Relaxed structures: NbC

In NbC, a fraction x of the Nb atoms was replaced by V. Every composition used one cell of 6 atoms with 3 of these sites, and the atoms and the lattice relaxed.

NbC (Immm), relaxed in PBEsol (Quantum ESPRESSO):
{"group": "Immm", "cell": {"a": 3.145, "b": 3.147, "c": 4.444}, "sites": [["C", "2c", 0, 0, 0.5], ["Nb", "2a", 0, 0, 0]]}

NbC (Immm), relaxed in PBE (VASP):
{"group": "Immm", "cell": {"a": 3.186, "b": 3.189, "c": 4.503}, "sites": [["C", "2c", 0, 0, 0.5], ["Nb", "2a", 0, 0, 0]]}

Nb2VC3 (Immm), relaxed in PBE (VASP):
{"group": "Immm", "cell": {"a": 3.113, "b": 4.423, "c": 9.341}, "sites": [["C", "2d", 0, 0.5, 0], ["C", "4j", 0, 0.5, 0.3409], ["Nb", "4i", 0, 0, 0.3339], ["V", "2a", 0, 0, 0]]}

NbV2C3 (Immm), relaxed in PBE (VASP):
{"group": "Immm", "cell": {"a": 3.03, "b": 4.314, "c": 9.09}, "sites": [["C", "2b", 0, 0.5, 0.5], ["C", "4j", 0, 0.5, 0.1756], ["Nb", "2c", 0, 0, 0.5], ["V", "4i", 0, 0, 0.1672]]}
